Relaxed structures from a DFT study of Zn on Sb's site in Sb2Se3 (Pnma)

They can include metastable forms and reference structures, such as a clean host or a free molecule. Learned potentials proposed many of the starting structures, and made any amorphous part.

A periodic cell (Sb47Se72Zn, charge +1), relaxed in r2SCAN+rVV10:
120
Lattice="0 11.9659 11.609 0 11.9659 -11.609 -12.0115 0 11.609" pbc="T T T"
Se -0.552 11.05 -7.55
Se -0.647 14.988 -7.307
Sb -1.712 12.916 -5.483
Sb -1.789 8.941 -5.379
Sb -6.409 10.957 -3.833
Se -2.52 7.075 -3.604
Se -2.527 10.974 -3.626
Se -2.5 14.876 -3.643
Sb -0.31 3.17 -2.361
Se -8.57 10.926 -2.268
Sb -0.372 18.816 -2.1
Sb -0.378 10.996 -2.036
Sb -0.339 14.914 -2.026
Sb -0.353 7.09 -1.94
Se -5.375 8.952 -1.544
Se -5.473 12.944 -1.519
Se -5.454 16.925 -1.478
Se -1.496 5.062 -0.776
Se -1.582 12.955 -0.689
Se -1.57 16.862 -0.714
Se -1.587 9.073 -0.637
Se -1.532 20.847 -0.609
Sb -7.752 8.934 -0.47
Sb -7.829 12.92 -0.44
Sb -4.27 6.972 0.383
Sb -4.317 10.936 0.429
Sb -4.321 18.908 0.405
Sb -4.32 14.925 0.45
Se -10.509 10.678 0.584
Se -0.028 2.07 0.811
Se -6.639 6.95 1.457
Se -6.708 10.939 1.468
Se -6.693 14.91 1.513
Se -3.462 4.98 2.215
Se -3.512 8.973 2.223
Se -3.51 12.929 2.23
Se -3.501 16.913 2.219
Se -3.496 20.905 2.23
Zn -11.354 12.312 2.292
Se -9.5 8.885 3.446
Se -9.487 16.889 3.386
Se -9.364 13.015 3.488
Sb -5.635 4.979 3.799
Sb -5.668 8.942 3.822
Sb -5.678 12.932 3.817
Sb -5.673 16.927 3.796
Sb -5.669 20.941 3.789
Se -0.63 6.955 4.126
Se -0.68 10.977 4.292
Se -0.672 18.859 4.31
Se -0.702 14.944 4.361
Se -4.48 14.931 5.149
Se -4.487 18.921 5.14
Se -4.5 2.987 5.183
Sb -10.23 7.019 5.206
Se -4.474 6.967 5.169
Se -4.48 10.926 5.177
Sb -10.201 14.897 5.216
Se -4.506 22.927 5.155
Sb -10.245 10.956 5.299
Sb -10.282 19.004 5.343
Sb -1.789 16.985 6.14
Sb -1.731 4.829 6.179
Sb -1.763 12.932 6.229
Se -7.604 0.982 6.417
Se -7.606 4.977 6.4
Se -7.573 8.954 6.422
Se -7.515 12.927 6.429
Se -7.563 16.923 6.375
Se -7.578 20.904 6.398
Sb -1.871 9.018 6.459
Se -11.358 9.022 7.131
Se -11.329 12.92 7.164
Se -11.392 16.97 7.29
Se -11.46 4.984 7.351
Sb -6.378 18.915 7.732
Sb -6.477 2.973 7.787
Sb -6.421 6.947 7.775
Sb -6.334 10.935 7.785
Sb -6.359 14.933 7.76
Se -2.586 14.942 8.004
Se -2.6 6.97 8.088
Se -2.477 10.965 8.177
Se -8.529 10.953 9.336
Se -8.53 14.939 9.318
Se -8.539 18.896 9.312
Se -8.652 2.987 9.382
Se -8.583 6.968 9.372
Sb -0.152 10.819 9.851
Se -5.395 8.943 10.114
Se -5.339 12.948 10.051
Se -5.333 16.932 10.088
Se -1.467 12.916 10.922
Sb -7.714 12.957 11.111
Sb -7.725 16.938 11.121
Sb -7.822 4.985 11.186
Sb -7.776 8.972 11.159
Sb -4.217 14.953 12.031
Sb -4.257 10.935 12.071
Se -10.468 18.764 12.144
Se -10.476 11.044 12.202
Se -10.475 14.899 12.165
Se -10.593 7.075 12.256
Se -6.685 6.957 13.1
Se -6.646 10.961 13.107
Se -6.594 14.945 13.068
Sb -11.738 20.712 13.425
Sb -11.659 16.852 13.529
Sb -11.708 9.105 13.563
Sb -11.706 12.967 13.558
Sb -11.804 5.224 13.833
Se -3.464 12.939 13.851
Se -9.511 9.013 15.122
Se -9.528 12.997 15.138
Se -9.509 16.879 15.111
Sb -5.646 12.961 15.365
Sb -10.296 10.995 16.905
Sb -10.297 14.921 16.976
Se -11.363 8.878 18.79
Se -11.39 12.943 18.897

A periodic cell (Sb47Se72Zn, atomic moments summing to 0.7 μB), relaxed in r2SCAN+rVV10:
120
Lattice="0 11.9659 11.609 0 11.9659 -11.609 -12.0115 0 11.609" pbc="T T T"
Se -0.473 11.187 -7.666
Se -0.617 14.923 -7.277
Sb -1.7 12.925 -5.43
Sb -1.771 8.896 -5.335
Sb -6.376 10.933 -3.839
Se -2.509 6.975 -3.622
Se -2.529 10.919 -3.589
Se -2.513 14.857 -3.616
Se -8.539 10.923 -2.264
Sb -0.37 2.978 -2.198
Sb -0.318 6.958 -1.993
Sb -0.361 10.92 -2.033
Sb -0.347 14.881 -2.034
Sb -0.364 18.856 -2.047
Se -5.371 8.934 -1.518
Se -5.42 12.927 -1.5
Se -5.416 16.898 -1.487
Se -1.54 4.967 -0.745
Se -1.538 8.932 -0.655
Se -1.54 12.896 -0.663
Se -1.552 16.862 -0.689
Se -1.532 20.888 -0.642
Sb -7.756 8.942 -0.45
Sb -7.798 12.913 -0.44
Sb -4.264 6.96 0.41
Sb -4.285 10.937 0.428
Sb -4.283 14.909 0.444
Sb -4.27 18.898 0.422
Se -10.513 10.836 0.564
Se -6.639 6.942 1.48
Se -6.67 10.932 1.484
Se -6.662 14.912 1.506
Se -3.452 4.957 2.228
Se -3.481 8.944 2.229
Zn -11.167 12.568 2.198
Se -3.478 12.913 2.236
Se -3.486 16.9 2.234
Se -3.479 20.9 2.228
Se -9.465 8.905 3.454
Se -9.535 16.859 3.467
Se -9.232 12.994 3.613
Sb -5.632 4.942 3.785
Sb -5.65 8.933 3.809
Sb -5.647 12.927 3.825
Sb -5.664 16.916 3.797
Sb -5.655 20.916 3.795
Se -0.679 6.933 4.298
Se -0.646 10.909 4.264
Se -0.646 14.895 4.284
Se -0.641 18.881 4.269
Se -4.48 18.914 5.149
Se -4.474 22.905 5.147
Se -4.469 2.951 5.166
Se -4.462 6.936 5.152
Se -4.453 10.916 5.169
Sb -10.203 10.957 5.213
Se -4.465 14.932 5.155
Sb -10.249 6.976 5.276
Sb -10.207 14.898 5.329
Sb -10.305 18.895 5.335
Sb -1.706 16.91 6.097
Sb -1.723 4.886 6.172
Sb -1.744 12.863 6.211
Sb -1.753 8.892 6.263
Se -7.565 0.952 6.405
Se -7.566 4.948 6.407
Se -7.536 8.94 6.418
Se -7.54 16.907 6.397
Se -7.553 20.902 6.406
Se -7.467 12.917 6.463
Se -11.378 4.949 7.243
Se -11.357 8.984 7.18
Se -11.338 12.884 7.24
Se -11.392 16.92 7.316
Sb -6.428 2.943 7.789
Sb -6.376 6.931 7.768
Sb -6.306 10.911 7.797
Sb -6.321 14.931 7.79
Sb -6.37 18.904 7.758
Se -2.542 6.937 8.035
Se -2.556 14.909 7.97
Se -2.497 10.921 8.068
Se -8.542 6.937 9.35
Se -8.503 10.922 9.339
Se -8.507 14.921 9.334
Se -8.528 18.901 9.335
Se -8.587 2.959 9.37
Sb -0.299 10.905 9.655
Se -5.362 8.923 10.119
Se -5.345 12.934 10.076
Se -5.344 16.927 10.097
Se -1.424 12.957 10.948
Sb -7.727 12.928 11.132
Sb -7.733 16.922 11.142
Sb -7.79 4.96 11.182
Sb -7.753 8.937 11.156
Sb -4.222 10.932 12.044
Sb -4.232 14.937 12.028
Se -10.533 6.865 12.204
Se -10.474 10.897 12.209
Se -10.468 14.881 12.185
Se -10.46 18.832 12.171
Se -10.963 2.63 12.377
Se -6.648 6.935 13.092
Se -6.615 10.932 13.075
Se -6.616 14.921 13.068
Sb -11.671 8.889 13.536
Sb -11.656 12.891 13.547
Sb -11.644 16.88 13.538
Sb -11.677 20.865 13.47
Sb -11.767 4.834 13.612
Se -3.44 12.938 13.838
Se -9.497 8.89 15.118
Se -9.489 12.911 15.121
Se -9.478 16.893 15.112
Sb -5.625 12.934 15.377
Sb -10.272 10.899 16.903
Sb -10.262 14.911 16.933
Se -11.348 8.898 18.871
Se -11.369 12.903 18.872

A periodic cell (Sb23Se36Zn, charge -1), relaxed in r2SCAN+rVV10:
60
Lattice="0 0 -11.609 0 -11.9659 0 -12.0115 0 0" pbc="T T T"
Sb -4.289 -4.96 -11.174
Se -10.464 -8.874 -11.107
Sb -4.254 -8.949 -11.141
Se -10.486 -1.175 -11.12
Sb -4.252 -0.972 -11.144
Se -10.531 -5.029 -10.926
Se -6.661 -8.966 -10.117
Se -6.66 -4.98 -10.094
Se -6.659 -0.992 -10.125
Zn -10.617 -11.007 -10.03
Sb -11.681 -7.052 -9.616
Sb -11.692 -2.998 -9.621
Se -3.494 -10.952 -9.342
Se -3.485 -6.966 -9.343
Se -3.477 -2.973 -9.345
Se -9.533 -7.018 -8.021
Se -9.541 -2.983 -8.037
Se -9.461 -10.984 -7.947
Sb -5.695 -10.928 -7.8
Sb -5.664 -6.93 -7.786
Sb -5.655 -2.958 -7.785
Se -0.669 -9.014 -7.264
Se -0.665 -4.989 -7.286
Se -0.671 -0.966 -7.265
Se -4.491 -8.937 -6.446
Se -4.485 -4.941 -6.423
Se -4.489 -0.946 -6.439
Sb -10.304 -9.007 -6.22
Sb -10.312 -5.009 -6.212
Sb -10.305 -1.009 -6.231
Sb -1.768 -10.962 -5.354
Sb -1.755 -7.024 -5.41
Sb -1.759 -2.936 -5.405
Se -7.545 -7.017 -5.173
Se -7.545 -3.018 -5.177
Se -7.506 -10.998 -5.141
Se -11.407 -10.976 -4.273
Se -11.403 -6.977 -4.307
Se -11.412 -3.011 -4.298
Sb -6.33 -8.991 -3.816
Sb -6.407 -5.014 -3.78
Sb -6.328 -1.04 -3.824
Se -2.558 -8.968 -3.554
Se -2.556 -4.98 -3.573
Se -2.554 -0.99 -3.548
Se -8.518 -8.975 -2.266
Se -8.514 -1.002 -2.263
Se -8.595 -4.99 -2.25
Sb -0.436 -4.969 -2.02
Sb -0.415 -8.97 -1.934
Sb -0.398 -0.961 -1.947
Se -5.335 -10.964 -1.507
Se -5.371 -6.958 -1.487
Se -5.37 -3.001 -1.49
Se -1.591 -6.963 -0.6
Se -1.581 -2.97 -0.615
Sb -7.718 -10.975 -0.479
Se -1.49 -10.956 -0.514
Sb -7.773 -7.004 -0.44
Sb -7.774 -2.982 -0.442

A periodic cell (Sb23Se36Zn, charge -1), relaxed in r2SCAN+rVV10:
60
Lattice="0 0 -11.609 0 -11.9659 0 -12.0115 0 0" pbc="T T T"
Sb -4.283 -4.953 -11.178
Sb -4.244 -0.959 -11.153
Sb -4.244 -8.935 -11.149
Se -10.438 -8.847 -11.107
Se -10.459 -1.19 -11.117
Se -10.525 -5.027 -10.927
Zn -10.746 -10.999 -10.084
Se -6.654 -8.958 -10.13
Se -6.655 -4.968 -10.098
Se -6.652 -0.985 -10.132
Sb -11.693 -7.043 -9.634
Sb -11.7 -2.994 -9.643
Se -3.473 -2.964 -9.352
Se -3.49 -10.947 -9.345
Se -3.479 -6.956 -9.345
Se -9.542 -10.979 -7.997
Se -9.553 -7.009 -8.019
Se -9.557 -2.986 -8.036
Sb -5.693 -10.921 -7.808
Sb -5.664 -6.923 -7.793
Sb -5.651 -2.951 -7.79
Se -0.698 -9.004 -7.251
Se -0.688 -4.988 -7.26
Se -0.696 -0.969 -7.255
Se -4.491 -8.932 -6.45
Se -4.48 -4.935 -6.43
Se -4.489 -0.934 -6.442
Sb -10.319 -0.997 -6.256
Sb -10.322 -9.012 -6.238
Sb -10.325 -5.005 -6.208
Sb -1.767 -7.03 -5.397
Sb -1.768 -2.934 -5.383
Sb -1.779 -10.965 -5.33
Se -7.521 -10.993 -5.16
Se -7.545 -7.006 -5.184
Se -7.545 -3.01 -5.184
Se -11.413 -10.975 -4.266
Se -11.415 -6.979 -4.297
Se -11.418 -3.005 -4.287
Sb -6.339 -8.984 -3.837
Sb -6.403 -5.005 -3.789
Sb -6.334 -1.028 -3.839
Se -2.558 -4.977 -3.555
Se -2.563 -8.979 -3.521
Se -2.554 -0.978 -3.511
Se -8.511 -8.969 -2.269
Se -8.588 -4.978 -2.256
Se -8.517 -0.994 -2.272
Sb -0.428 -4.967 -2.024
Sb -0.397 -8.963 -1.93
Sb -0.374 -0.966 -1.942
Se -5.33 -10.95 -1.514
Se -5.361 -6.954 -1.497
Se -5.359 -2.995 -1.505
Se -1.583 -6.959 -0.596
Se -1.569 -2.968 -0.607
Sb -7.71 -10.973 -0.481
Se -1.418 -10.957 -0.457
Sb -7.763 -6.993 -0.452
Sb -7.758 -2.969 -0.454

A periodic cell (Sb23Se36Zn, charge -1), relaxed in r2SCAN+rVV10:
60
Lattice="0 0 -11.609 0 -11.9659 0 -12.0115 0 0" pbc="T T T"
Sb -4.286 -8.938 -11.174
Sb -4.287 -4.933 -11.189
Sb -4.282 -0.95 -11.187
Se -10.505 -5.164 -11.066
Se -10.504 -1.18 -11.115
Se -10.676 -9.203 -10.982
Se -6.674 -8.945 -10.125
Se -6.659 -4.966 -10.115
Se -6.679 -0.969 -10.136
Sb -11.665 -7.139 -9.675
Sb -11.661 -3.076 -9.717
Zn -11.01 -11.283 -9.625
Se -3.489 -10.933 -9.383
Se -3.464 -6.956 -9.38
Se -3.483 -2.951 -9.385
Se -9.472 -3.083 -8.163
Se -9.512 -7.067 -8.109
Se -9.247 -10.925 -8.009
Sb -5.666 -10.904 -7.813
Sb -5.635 -6.918 -7.819
Sb -5.655 -2.93 -7.803
Se -0.441 -0.761 -7.729
Se -0.624 -5.043 -7.351
Se -0.591 -9.026 -7.295
Se -4.474 -8.916 -6.456
Se -4.479 -4.916 -6.452
Se -4.482 -0.939 -6.459
Sb -10.201 -1.005 -6.44
Sb -10.269 -5.027 -6.29
Sb -10.204 -9.04 -6.249
Sb -1.675 -7.089 -5.52
Sb -1.689 -10.998 -5.437
Sb -1.746 -3.054 -5.409
Se -7.544 -6.997 -5.204
Se -7.553 -2.989 -5.198
Se -7.486 -10.983 -5.134
Se -11.321 -11.065 -4.397
Se -11.357 -2.987 -4.442
Se -11.363 -6.994 -4.348
Sb -6.363 -8.967 -3.787
Sb -6.406 -4.993 -3.831
Sb -6.332 -1.025 -3.815
Se -2.466 -9.052 -3.668
Se -2.513 -4.952 -3.668
Se -2.512 -1.054 -3.633
Se -8.562 -8.94 -2.266
Se -8.581 -4.961 -2.278
Se -8.532 -0.983 -2.276
Sb -0.351 -4.998 -2.078
Sb -0.398 -1.01 -2
Sb -0.356 -9.064 -1.934
Se -5.399 -10.931 -1.507
Se -5.402 -6.938 -1.505
Se -5.375 -2.982 -1.495
Se -1.588 -6.994 -0.77
Se -1.611 -11.03 -0.659
Se -1.558 -3.019 -0.667
Sb -7.792 -10.917 -0.461
Sb -7.799 -6.916 -0.453
Sb -7.788 -2.918 -0.443

A periodic cell (Sb47Se72Zn, charge +1), relaxed in r2SCAN+rVV10:
120
Lattice="0 11.9659 11.609 0 11.9659 -11.609 -12.0115 0 11.609" pbc="T T T"
Se -0.563 11.127 -7.52
Se -0.643 15.077 -7.295
Sb -1.719 13.024 -5.498
Sb -1.789 9.034 -5.376
Sb -6.402 10.986 -3.84
Se -2.514 7.143 -3.614
Se -2.537 11.062 -3.633
Se -2.503 14.978 -3.64
Sb -0.322 3.248 -2.35
Se -8.552 10.966 -2.254
Sb -0.384 11.067 -2.064
Sb -0.358 18.906 -2.078
Sb -0.354 7.162 -1.972
Sb -0.335 14.997 -2.036
Se -5.365 8.991 -1.521
Se -5.435 12.982 -1.514
Se -5.419 16.968 -1.492
Se -1.496 5.153 -0.772
Se -1.573 13.042 -0.701
Se -1.559 16.957 -0.707
Se -1.581 9.142 -0.646
Se -1.526 20.943 -0.618
Sb -7.746 8.961 -0.458
Sb -7.787 12.956 -0.436
Sb -4.251 7.008 0.388
Sb -4.294 10.983 0.433
Sb -4.283 18.967 0.417
Sb -4.284 14.969 0.452
Se -10.525 10.82 0.591
Se -0.344 2.165 0.935
Se -6.62 6.99 1.467
Se -6.683 10.983 1.477
Se -6.663 14.964 1.502
Se -3.439 5.011 2.233
Se -3.488 9.013 2.226
Se -3.493 12.978 2.237
Se -3.487 16.968 2.223
Se -3.484 20.952 2.243
Zn -11.407 12.426 2.285
Se -9.459 16.965 3.394
Se -9.505 8.994 3.455
Se -9.406 13.094 3.488
Sb -5.624 5.026 3.806
Sb -5.647 8.997 3.817
Sb -5.67 12.985 3.817
Sb -5.66 16.981 3.804
Sb -5.668 20.982 3.8
Se -0.61 7.026 4.103
Se -0.668 11.06 4.295
Se -0.677 15.03 4.335
Se -0.656 18.961 4.309
Se -4.473 14.987 5.149
Se -4.472 18.976 5.147
Se -4.503 3.013 5.182
Se -4.453 7.016 5.165
Sb -10.224 7.13 5.229
Se -4.468 10.989 5.175
Sb -10.207 15.003 5.228
Se -4.515 22.972 5.163
Sb -10.24 11.075 5.29
Sb -10.264 19.104 5.327
Sb -1.764 17.075 6.124
Sb -1.74 4.95 6.203
Sb -1.749 13.013 6.195
Se -7.611 1.008 6.428
Se -7.58 5.012 6.391
Se -7.552 8.99 6.407
Sb -1.841 9.117 6.423
Se -7.512 12.971 6.421
Se -7.548 16.965 6.384
Se -7.564 20.932 6.4
Se -11.366 9.104 7.147
Se -11.347 13.015 7.174
Se -11.389 17.062 7.279
Se -11.447 5.063 7.351
Sb -6.359 18.948 7.748
Sb -6.463 3.01 7.782
Sb -6.399 6.992 7.766
Sb -6.334 10.979 7.781
Sb -6.349 14.969 7.756
Se -2.57 15.026 7.982
Se -2.573 7.062 8.076
Se -2.45 11.047 8.141
Se -8.518 10.993 9.331
Se -8.516 14.986 9.322
Se -8.518 18.937 9.33
Se -8.625 3.029 9.388
Se -8.558 6.998 9.352
Sb -0.133 10.906 9.849
Se -5.366 8.993 10.099
Se -5.335 12.984 10.061
Se -5.317 16.97 10.101
Se -1.53 12.979 10.854
Sb -7.744 8.998 11.145
Sb -7.713 12.99 11.111
Sb -7.703 16.96 11.138
Sb -7.789 5.025 11.171
Sb -4.259 10.985 12.079
Sb -4.202 14.98 12.079
Se -10.564 7.154 12.241
Se -10.459 11.118 12.177
Se -10.469 14.992 12.165
Se -10.459 18.877 12.151
Se -6.657 7.004 13.085
Se -6.661 10.99 13.092
Se -6.597 14.973 13.081
Sb -11.73 20.827 13.433
Sb -11.688 9.182 13.534
Sb -11.7 13.049 13.514
Sb -11.649 16.955 13.543
Sb -11.761 5.315 13.812
Se -3.497 12.97 13.887
Se -9.502 9.1 15.114
Se -9.533 13.075 15.124
Se -9.492 16.99 15.112
Sb -5.688 12.997 15.391
Sb -10.282 11.085 16.906
Sb -10.272 15.012 16.948
Se -11.344 8.962 18.778
Se -11.382 13.039 18.871

A periodic cell (Sb23Se36Zn, charge +1), relaxed in r2SCAN+rVV10:
60
Lattice="0 0 -11.609 0 -11.9659 0 -12.0115 0 0" pbc="T T T"
Sb -4.253 -8.943 -11.213
Sb -4.278 -4.943 -11.178
Sb -4.27 -0.953 -11.161
Se -10.436 -1.345 -11.082
Se -10.54 -5.228 -10.92
Zn -11.881 -11.531 -10.132
Se -10.366 -9.635 -10.063
Se -6.61 -8.955 -10.142
Se -6.648 -4.991 -10.119
Se -6.65 -0.985 -10.09
Sb -11.773 -3.135 -9.771
Se -3.458 -10.921 -9.389
Se -3.433 -6.967 -9.383
Se -3.467 -2.984 -9.368
Sb -11.7 -7.091 -9.256
Se -9.539 -3.048 -8.153
Se -9.26 -10.501 -8.123
Se -9.493 -6.929 -7.901
Se -0.599 -0.598 -7.942
Sb -5.623 -10.917 -7.826
Sb -5.582 -6.928 -7.795
Sb -5.635 -2.949 -7.8
Se -0.662 -5.072 -7.285
Se -0.623 -8.937 -7.106
Sb -10.38 -0.868 -6.679
Se -4.462 -8.935 -6.389
Se -4.459 -4.936 -6.407
Se -4.498 -0.947 -6.44
Sb -10.269 -4.794 -6.223
Sb -10.235 -8.873 -6.007
Sb -1.716 -6.952 -5.435
Sb -1.796 -10.952 -5.3
Se -7.633 -11.002 -5.237
Se -7.554 -6.992 -5.188
Se -7.578 -3.017 -5.211
Sb -1.877 -2.923 -5.2
Se -11.36 -2.719 -4.618
Se -11.396 -11.01 -4.311
Se -11.413 -6.947 -4.16
Sb -6.43 -1.015 -3.853
Sb -6.465 -9.008 -3.849
Sb -6.388 -4.975 -3.816
Se -2.509 -9.059 -3.515
Se -2.412 -4.859 -3.522
Se -2.528 -0.972 -3.436
Se -8.573 -4.972 -2.258
Se -8.571 -0.991 -2.257
Se -8.627 -8.979 -2.216
Sb -0.258 -8.957 -2.186
Sb -0.26 -1.051 -1.876
Sb -0.224 -4.986 -1.816
Se -5.368 -10.966 -1.507
Se -5.392 -6.969 -1.54
Se -5.357 -2.972 -1.544
Se -1.471 -7.007 -0.719
Se -1.56 -3.006 -0.557
Se -1.371 -11.048 -0.481
Sb -7.757 -6.938 -0.455
Sb -7.748 -2.961 -0.475
Sb -7.736 -10.955 -0.433

A periodic cell (Sb47Se72Zn, charge +1), relaxed in r2SCAN+rVV10:
120
Lattice="0 11.9659 11.609 0 11.9659 -11.609 -12.0115 0 11.609" pbc="T T T"
Se -0.613 11.254 -7.915
Se -0.599 15.016 -7.217
Sb -1.784 8.925 -5.371
Sb -1.798 12.933 -5.318
Sb -6.365 10.958 -3.783
Se -2.513 14.866 -3.576
Se -2.399 7.128 -3.541
Se -2.507 10.956 -3.545
Sb -0.302 3.063 -2.172
Se -8.534 10.935 -2.227
Sb -0.324 14.896 -1.977
Sb -0.388 18.863 -2.003
Sb -0.346 10.975 -1.92
Sb -0.202 7.054 -1.77
Se -5.338 8.952 -1.494
Se -5.38 12.941 -1.467
Se -5.423 16.93 -1.453
Se -1.433 5.057 -0.655
Se -1.571 16.828 -0.675
Se -1.548 9.033 -0.559
Se -1.555 12.919 -0.616
Se -1.59 20.845 -0.57
Sb -7.736 8.949 -0.452
Sb -7.755 12.938 -0.4
Sb -4.254 6.952 0.46
Se -10.462 10.608 0.541
Sb -4.283 10.954 0.476
Sb -4.267 14.959 0.452
Sb -4.302 18.963 0.468
Se -6.63 6.931 1.51
Se -6.654 10.932 1.548
Zn -11.956 12.357 1.524
Se -6.629 14.93 1.53
Se -10.43 14.264 1.571
Se -3.462 4.947 2.267
Se -3.483 8.942 2.275
Se -3.457 12.947 2.262
Se -3.472 16.942 2.256
Se -3.512 20.918 2.28
Se -9.512 8.834 3.441
Se -9.251 13.381 3.44
Se -9.429 17.03 3.663
Sb -5.638 4.971 3.831
Sb -5.658 8.944 3.826
Sb -5.626 12.945 3.816
Sb -5.618 16.929 3.851
Sb -5.68 20.931 3.856
Se -0.618 6.935 4.273
Se -0.691 10.983 4.397
Se -0.691 14.936 4.45
Se -0.687 18.829 4.405
Sb -10.381 11.04 4.968
Se -4.504 2.966 5.233
Se -4.487 6.949 5.212
Se -4.498 10.93 5.207
Se -4.45 14.931 5.213
Se -4.462 18.935 5.208
Se -4.504 22.937 5.186
Sb -10.245 7.053 5.312
Sb -10.261 19.032 5.442
Sb -10.235 15 5.52
Sb -1.744 4.924 6.211
Sb -1.775 12.939 6.315
Sb -1.723 16.976 6.271
Se -7.602 8.929 6.429
Se -7.604 12.933 6.403
Se -7.521 16.942 6.45
Se -7.589 0.971 6.472
Se -7.593 4.961 6.457
Sb -1.865 9.019 6.456
Se -7.533 20.917 6.459
Se -11.293 9.198 6.958
Se -11.35 12.888 7.146
Se -11.414 16.97 7.388
Se -11.395 4.944 7.451
Sb -6.441 2.97 7.822
Sb -6.405 6.956 7.805
Sb -6.443 10.928 7.782
Sb -6.393 14.914 7.78
Sb -6.328 18.932 7.829
Se -2.589 6.947 8.113
Se -2.587 10.945 8.191
Se -2.553 14.905 8.178
Se -8.613 2.96 9.444
Se -8.563 6.95 9.409
Se -8.581 10.951 9.386
Se -8.547 14.928 9.362
Se -8.525 18.924 9.353
Sb -0.326 10.879 9.77
Se -5.404 8.963 10.134
Se -5.365 12.928 10.124
Se -5.349 16.916 10.09
Sb -7.786 4.98 11.228
Sb -7.782 8.956 11.202
Se -1.435 12.843 11.182
Sb -7.747 12.942 11.179
Sb -7.725 16.935 11.159
Sb -4.262 14.91 12.049
Sb -4.287 10.961 12.086
Se -10.48 14.865 12.223
Se -10.471 18.726 12.174
Se -10.542 7.021 12.341
Se -10.482 11 12.283
Se -6.681 6.964 13.134
Se -6.673 10.954 13.143
Se -6.637 14.946 13.093
Sb -11.746 20.735 13.427
Sb -11.687 9.011 13.624
Sb -11.694 12.937 13.639
Sb -11.651 16.829 13.573
Se -3.524 12.956 13.892
Sb -11.705 4.969 14.024
Se -9.516 9.014 15.225
Se -9.532 12.962 15.222
Se -9.517 16.871 15.18
Sb -5.696 12.957 15.447
Sb -10.314 10.988 17.022
Sb -10.279 14.955 17.03
Se -11.425 8.933 18.956
Se -11.417 12.945 19.02

A periodic cell (Sb23Se36Zn, charge +1), relaxed in r2SCAN+rVV10:
60
Lattice="0 0 -11.609 0 -11.9659 0 -12.0115 0 0" pbc="T T T"
Sb -4.28 -4.89 -11.192
Sb -4.259 -0.916 -11.193
Se -10.325 -8.861 -11.058
Sb -4.242 -8.893 -11.142
Se -10.362 -1.301 -11.098
Se -10.523 -5.101 -10.891
Zn -11.301 -11.018 -10.56
Se -6.635 -8.882 -10.154
Se -6.639 -4.92 -10.103
Se -6.643 -0.931 -10.15
Sb -11.719 -3.005 -9.66
Sb -11.719 -7.133 -9.646
Se -3.447 -10.887 -9.383
Se -3.442 -6.899 -9.366
Se -3.435 -2.912 -9.381
Se -10.561 -11.231 -8.162
Se -9.595 -7.182 -8.021
Se -9.509 -3.191 -8.026
Sb -5.607 -10.88 -7.796
Sb -5.606 -6.846 -7.794
Sb -5.602 -2.89 -7.826
Se -0.296 -0.722 -7.433
Se -0.69 -5.067 -7.184
Se -0.914 -8.967 -7.118
Se -4.409 -0.883 -6.461
Se -4.462 -8.874 -6.425
Se -4.446 -4.852 -6.416
Sb -10.257 -5.253 -6.282
Sb -10.535 -9.137 -6.123
Sb -10.074 -1.453 -6.063
Sb -1.789 -7.001 -5.414
Se -7.584 -10.929 -5.263
Se -7.542 -6.953 -5.218
Se -7.525 -2.917 -5.23
Sb -1.868 -10.963 -5.141
Sb -1.708 -3.018 -5.135
Se -11.408 -7.092 -4.289
Se -11.24 -3.06 -4.258
Se -11.446 -11.035 -4.18
Sb -6.38 -8.954 -3.896
Sb -6.359 -0.918 -3.89
Sb -6.413 -4.985 -3.758
Se -2.43 -4.866 -3.457
Se -2.561 -9.035 -3.411
Se -2.511 -1.044 -3.345
Se -8.533 -8.916 -2.297
Se -8.601 -4.916 -2.271
Se -8.508 -0.93 -2.282
Sb -0.278 -8.985 -2.019
Sb -0.241 -1.06 -1.889
Sb -0.242 -5.004 -1.767
Se -5.358 -6.877 -1.59
Se -5.332 -2.932 -1.554
Se -5.324 -10.886 -1.532
Se -1.562 -6.966 -0.67
Sb -7.698 -10.889 -0.496
Sb -7.737 -6.935 -0.498
Se -1.492 -3.016 -0.509
Sb -7.713 -2.899 -0.471
Se -1.303 -11.011 -0.415

A periodic cell (Sb23Se36Zn, charge +1), relaxed in HSE06:
60
Lattice="0 0 -11.609 0 -11.9659 0 -12.0115 0 0" pbc="T T T"
Sb -4.301 -4.939 -11.214
Sb -4.256 -8.934 -11.119
Sb -4.27 -0.981 -11.114
Se -10.616 -5.128 -10.957
Se -10.451 -1.23 -11.025
Se -11.669 -9.836 -10.909
Se -6.594 -8.965 -10.075
Se -6.61 -4.96 -10.084
Se -6.634 -0.963 -10.095
Sb -11.749 -3.071 -9.798
Se -3.453 -10.948 -9.363
Se -3.449 -6.953 -9.376
Sb -11.862 -6.858 -9.352
Se -3.478 -2.948 -9.375
Zn -11.276 -11.569 -9.306
Se -9.557 -7.091 -8.183
Se -9.517 -3.015 -8.167
Se -9.328 -10.855 -8.011
Sb -5.569 -10.915 -7.78
Sb -5.571 -6.92 -7.783
Sb -5.583 -2.932 -7.757
Se -0.497 -0.825 -7.533
Se -0.617 -5.068 -7.415
Se -0.646 -8.959 -7.194
Se -4.459 -8.911 -6.398
Sb -10.21 -4.853 -6.411
Se -4.457 -4.926 -6.417
Se -4.46 -0.947 -6.388
Sb -10.195 -9.023 -6.29
Sb -10.206 -0.96 -6.345
Sb -1.726 -7.076 -5.506
Sb -1.667 -10.999 -5.411
Se -7.574 -6.987 -5.182
Se -7.516 -10.984 -5.106
Se -7.566 -3.002 -5.149
Sb -1.822 -2.898 -5.144
Se -11.323 -2.993 -4.525
Se -11.305 -11.017 -4.391
Se -11.455 -6.9 -4.275
Sb -6.464 -8.967 -3.76
Sb -6.458 -5.001 -3.805
Sb -6.383 -1.008 -3.77
Se -2.469 -9.022 -3.669
Se -2.532 -4.84 -3.556
Se -2.369 -0.917 -3.436
Sb -0.25 -8.698 -2.36
Se -8.573 -8.93 -2.164
Se -8.554 -4.979 -2.176
Se -8.505 -0.991 -2.188
Sb -0.388 -4.895 -2
Sb -0.112 -1.014 -1.833
Se -5.417 -10.933 -1.489
Se -5.367 -2.986 -1.454
Se -5.393 -6.947 -1.429
Se -1.549 -6.92 -0.85
Se -1.296 -10.854 -0.643
Se -1.522 -2.892 -0.599
Sb -7.739 -10.951 -0.41
Sb -7.741 -6.915 -0.387
Sb -7.725 -2.953 -0.385
